Relaxed structures: CsRbPb2I6

In CsRbPb2I6, every Pb atom was replaced by Ca, Ge, Sr or Sn. Each began in the structure of CsRbPb2I6, and the atoms and the lattice relaxed within its symmetry.

CsRbSr2I6 (P4/mmm), unstable to distortion according to a learned potential, relaxed in PBEsol (GPAW):
{"group": "P4/mmm", "cell": {"a": 6.335, "c": 12.671}, "sites": [["Cs", "1b", 0, 0, 0.5], ["I", "1c", 0.5, 0.5, 0], ["I", "1d", 0.5, 0.5, 0.5], ["I", "4i", 0, 0.5, 0.2487], ["Rb", "1a", 0, 0, 0], ["Sr", "2h", 0.5, 0.5, 0.2498]]}

CsRbCa2I6 (P4/mmm), held on the lattice of CsRbPb2I6, relaxed in PBEsol (GPAW):
{"group": "P4/mmm", "cell": {"a": 6.255, "c": 12.511}, "sites": [["Ca", "2h", 0.5, 0.5, 0.2496], ["Cs", "1b", 0, 0, 0.5], ["I", "1c", 0.5, 0.5, 0], ["I", "1d", 0.5, 0.5, 0.5], ["I", "4i", 0, 0.5, 0.2485], ["Rb", "1a", 0, 0, 0]]}
